Orthorhombic IrSn2Pb2 from first principles

IrSn2Pb2 was built from IrSn4 (P4/nbm) by replacing 50% of the Sn by Pb in an ordered pattern.

Method
We optimised the atoms and lattice with plane-wave r2SCAN in VASP, keeping the symmetry. For comparison we relaxed it with PBEsol (GPAW), the machine-learned potential PET-MAD-S 1.6 and LAK (VASP).

Computing times, on virtual CPUs of a shared Intel Xeon server
Method | k-points | One run
r2SCAN (VASP) | 5×5×6 | not given
PBEsol (GPAW) | 5×5×6 | 2.1 min on 6 CPUs
SCAN+rVV10 (VASP) | 5×5×6 | not given
LAK (VASP) | 5×5×6 | not given
PET-MAD-S 1.6 | n/a | under 1 s on 1 CPU
One run is the wall time to compute the 10-atom cell from scratch, at fixed geometry with those k-points, plus any analysis of its bands, orbitals and charges, which differs between methods.

Optical values are for the mean permittivity over polarisations, from direct transitions, broadened by 0.1 eV or more, and lack excitons, local fields and phonons. They have a k-mesh of their own (8×8×8), which can leave them a few per cent off. Free electrons have Gaussian fillings of 0.2 eV here, and an assumed damping of 0.1 eV. In tests on known metals, the reflectance of orange or red light was typically 5 points off, but up to 30 in coloured ones such as copper and gold. In tests on known crystals, the index and extinction at 193 nm were typically 0.1 off, and at times 0.6.

Structure
{"space_group": "Pnc2 (No. 30)", "abc_angstrom": [5.894, 6.546, 6.526], "angles": [90, 90, 90], "sites": [["Pb", "4c", 0.2725, 0.1734, 0.3249], ["Sn", "4c", 0.2307, 0.6852, 0.1784], ["Ir", "2a", 0, 0, 0.9932]]}

Stability
At 0 K, PET-MAD-S 1.6 finds no imaginary vibration in a supercell of 80 atoms. Its r2SCAN energy of mixing from IrSn4 and IrPb4 in the P4/nbm structure is +15 meV/atom.

Properties
Property | r2SCAN | PBEsol | PET-MAD-S 1.6 | LAK
Formation energy (eV/atom) | −0.058 | −0.082 | −0.037 | 0.008
Volume per atom (Å³) | 25.18 | 24.27 | 25.33 | 27.30
Reflectance at 589 nm (%) | 61.0 | 63.0 | n/a | 58.5
Refractive index at 589 nm | 3.26 | 3.41 | n/a | 2.83
Extinction coefficient at 193 nm | 2.22 | 2.28 | n/a | 2.14
Bulk modulus (GPa) | n/a | n/a | 49 | n/a

It has no band gap in r2SCAN. Local-orbital vdW-DF2 in the program SIESTA disagrees on the volume per atom, giving 29.62 Å³.